Relaxed structures: HfRh2Cu

In HfRh2Cu, every Rh atom was replaced by Co or Ir. Each began in the structure of HfRh2Cu, and the atoms and the lattice relaxed within its symmetry.

HfRh2Cu (P4/mmm), relaxed in optPBE-vdW (VASP):
{"group": "P4/mmm", "cell": {"a": 4.055, "c": 3.658}, "sites": [["Cu", "1c", 0.5, 0.5, 0], ["Hf", "1a", 0, 0, 0], ["Rh", "2e", 0, 0.5, 0.5]]}

HfRh2Cu (P4/mmm), relaxed in TPSS (VASP):
{"group": "P4/mmm", "cell": {"a": 4.004, "c": 3.634}, "sites": [["Cu", "1c", 0.5, 0.5, 0], ["Hf", "1a", 0, 0, 0], ["Rh", "2e", 0, 0.5, 0.5]]}

HfRh2Cu (P4/mmm), relaxed in rev-vdW-DF2 (CP2K):
{"group": "P4/mmm", "cell": {"a": 4.014, "c": 3.662}, "sites": [["Cu", "1c", 0.5, 0.5, 0], ["Hf", "1a", 0, 0, 0], ["Rh", "2e", 0, 0.5, 0.5]]}

HfCo2Cu (P4/mmm), spin-polarized, relaxed in PBEsol (VASP):
{"group": "P4/mmm", "cell": {"a": 3.788, "c": 3.483}, "sites": [["Co", "2e", 0, 0.5, 0.5], ["Cu", "1c", 0.5, 0.5, 0], ["Hf", "1a", 0, 0, 0]]}

HfCo2Cu (P4/mmm), spin-polarized, relaxed in LDA (our DFT code):
{"group": "P4/mmm", "cell": {"a": 3.746, "c": 3.457}, "sites": [["Co", "2e", 0, 0.5, 0.5], ["Cu", "1c", 0.5, 0.5, 0], ["Hf", "1a", 0, 0, 0]]}

HfCo2Cu (P4/mmm), spin-polarized, relaxed in optPBE-vdW (VASP):
{"group": "P4/mmm", "cell": {"a": 3.86, "c": 3.536}, "sites": [["Co", "2e", 0, 0.5, 0.5], ["Cu", "1c", 0.5, 0.5, 0], ["Hf", "1a", 0, 0, 0]]}

HfCo2Cu (P4/mmm), spin-polarized, relaxed in TPSS (VASP):
{"group": "P4/mmm", "cell": {"a": 3.816, "c": 3.487}, "sites": [["Co", "2e", 0, 0.5, 0.5], ["Cu", "1c", 0.5, 0.5, 0], ["Hf", "1a", 0, 0, 0]]}

HfIr2Cu (P4/mmm), relaxed in optPBE-vdW (VASP):
{"group": "P4/mmm", "cell": {"a": 4.025, "c": 3.786}, "sites": [["Cu", "1c", 0.5, 0.5, 0], ["Hf", "1a", 0, 0, 0], ["Ir", "2e", 0, 0.5, 0.5]]}

HfIr2Cu (P4/mmm), relaxed in TPSS (VASP):
{"group": "P4/mmm", "cell": {"a": 3.978, "c": 3.757}, "sites": [["Cu", "1c", 0.5, 0.5, 0], ["Hf", "1a", 0, 0, 0], ["Ir", "2e", 0, 0.5, 0.5]]}

HfIr2Cu (P4/mmm), relaxed in HSE06 (our DFT code):
{"group": "P4/mmm", "cell": {"a": 3.998, "c": 3.715}, "sites": [["Cu", "1c", 0.5, 0.5, 0], ["Hf", "1a", 0, 0, 0], ["Ir", "2e", 0, 0.5, 0.5]]}

HfIr2Cu (P4/mmm), relaxed in rev-vdW-DF2 (CP2K):
{"group": "P4/mmm", "cell": {"a": 3.987, "c": 3.764}, "sites": [["Cu", "1c", 0.5, 0.5, 0], ["Hf", "1a", 0, 0, 0], ["Ir", "2e", 0, 0.5, 0.5]]}

HfCo2Cu (P4/mmm), held on the lattice of HfRh2Cu, spin-polarized, relaxed in r2SCAN (our DFT code):
{"group": "P4/mmm", "cell": {"a": 4.012, "c": 3.623}, "sites": [["Co", "2e", 0, 0.5, 0.5], ["Cu", "1c", 0.5, 0.5, 0], ["Hf", "1a", 0, 0, 0]]}

HfCo2Cu (P4/mmm), held on the lattice of HfRh2Cu, spin-polarized, relaxed in PBEsol (VASP):
{"group": "P4/mmm", "cell": {"a": 3.973, "c": 3.625}, "sites": [["Co", "2e", 0, 0.5, 0.5], ["Cu", "1c", 0.5, 0.5, 0], ["Hf", "1a", 0, 0, 0]]}

HfCo2Cu (P4/mmm), held on the lattice of HfRh2Cu, spin-polarized, relaxed in LDA (our DFT code):
{"group": "P4/mmm", "cell": {"a": 3.934, "c": 3.611}, "sites": [["Co", "2e", 0, 0.5, 0.5], ["Cu", "1c", 0.5, 0.5, 0], ["Hf", "1a", 0, 0, 0]]}

HfCo2Cu (P4/mmm), held on the lattice of HfRh2Cu, spin-polarized, relaxed in optPBE-vdW (VASP):
{"group": "P4/mmm", "cell": {"a": 4.055, "c": 3.658}, "sites": [["Co", "2e", 0, 0.5, 0.5], ["Cu", "1c", 0.5, 0.5, 0], ["Hf", "1a", 0, 0, 0]]}

HfCo2Cu (P4/mmm), held on the lattice of HfRh2Cu, spin-polarized, relaxed in TPSS (VASP):
{"group": "P4/mmm", "cell": {"a": 4.004, "c": 3.635}, "sites": [["Co", "2e", 0, 0.5, 0.5], ["Cu", "1c", 0.5, 0.5, 0], ["Hf", "1a", 0, 0, 0]]}

HfCo2Cu (P4/mmm), held on the lattice of HfRh2Cu, spin-polarized, relaxed in HSE06 (our DFT code) (doubtful):
{"group": "P4/mmm", "cell": {"a": 4.01, "c": 3.634}, "sites": [["Co", "2e", 0, 0.5, 0.5], ["Cu", "1c", 0.5, 0.5, 0], ["Hf", "1a", 0, 0, 0]]}
